Relaxed structures: GaAl4P5

Films of GaAl4P5 with (100) faces were cut to different thicknesses. Each has the bulk's composition, and bare surfaces. Indices refer to the conventional cell of the ordered crystal (Imm2). On the cubic axes of the simpler crystal in which Al and Ga aren't told apart, (100) is of the type {110}. The in-plane lattice was held at the bulk's, and all atoms relaxed.

The (100) surface of GaAl4P5 (Imm2), 3.9 Å film, relaxed in PBEsol (VASP):
20
Lattice="19.3223 0 0 0 5.4628 0 0 0 14.9327" pbc="T T F"
P 0 1.584 6.306
P 3.87 1.597 6.308
P 7.737 1.592 6.319
P 11.586 1.592 6.319
P 15.452 1.597 6.308
Al 1.932 2.503 7.22
Al 5.801 2.499 7.244
Ga 9.661 2.518 7.226
Al 13.521 2.499 7.244
Al 17.391 2.503 7.22
Ga 0 5.249 7.707
Al 3.86 5.231 7.689
Al 7.73 5.235 7.712
Al 11.593 5.235 7.712
Al 15.462 5.231 7.689
P 1.924 4.324 8.614
P 5.791 4.329 8.625
P 9.661 4.315 8.627
P 13.531 4.329 8.625
P 17.398 4.324 8.614

The (100) surface of GaAl4P5 (Imm2), 5.8 Å film, relaxed in PBEsol (VASP):
30
Lattice="19.3223 0 0 0 5.4628 0 0 0 16.8654" pbc="T T F"
P 0 1.351 6.297
P 3.866 1.364 6.313
P 7.737 1.36 6.309
P 11.585 1.36 6.309
P 15.457 1.364 6.313
Al 1.927 2.522 6.861
Al 5.801 2.519 6.876
Ga 9.661 2.522 6.87
Al 13.521 2.519 6.876
Al 17.395 2.522 6.861
Ga 0 0.238 8.433
Al 3.858 0.244 8.433
Al 7.729 0.235 8.433
Al 11.593 0.235 8.433
Al 15.465 0.244 8.433
P 1.927 4.287 8.433
P 5.791 4.296 8.433
P 9.661 4.29 8.433
P 13.532 4.296 8.433
P 17.395 4.287 8.433
Al 1.927 2.522 10.004
Al 5.801 2.519 9.989
Ga 9.661 2.522 9.995
Al 13.521 2.519 9.989
Al 17.395 2.522 10.004
P 0 1.351 10.568
P 3.866 1.364 10.552
P 7.737 1.36 10.557
P 11.585 1.36 10.557
P 15.457 1.364 10.552

The (100) surface of GaAl4P5 (Imm2), 7.7 Å film, relaxed in PBEsol (VASP):
40
Lattice="19.3223 0 0 0 5.4628 0 0 0 18.798" pbc="T T F"
P 0 1.343 6.295
P 3.868 1.362 6.295
P 7.739 1.366 6.297
P 11.583 1.366 6.297
P 15.455 1.362 6.295
Al 1.929 2.452 6.974
Al 5.799 2.456 6.988
Ga 9.661 2.472 6.975
Al 13.523 2.456 6.988
Al 17.393 2.452 6.974
Ga 0 0.134 8.323
Al 3.861 0.146 8.31
Al 7.733 0.146 8.315
Al 11.59 0.146 8.315
Al 15.461 0.146 8.31
P 1.931 4.229 8.483
P 5.796 4.237 8.49
P 9.661 4.232 8.486
P 13.526 4.237 8.49
P 17.391 4.229 8.483
P 0 1.501 10.312
P 3.865 1.505 10.308
P 7.73 1.497 10.315
P 11.592 1.497 10.315
P 15.457 1.505 10.308
Al 1.929 2.877 10.483
Al 5.8 2.878 10.488
Ga 9.661 2.866 10.475
Al 13.522 2.878 10.488
Al 17.394 2.877 10.483
Ga 0 5.204 11.823
Al 3.862 5.188 11.81
Al 7.732 5.184 11.824
Al 11.59 5.184 11.824
Al 15.461 5.188 11.81
P 1.922 4.097 12.501
P 5.793 4.093 12.503
P 9.661 4.075 12.503
P 13.529 4.093 12.503
P 17.4 4.097 12.501
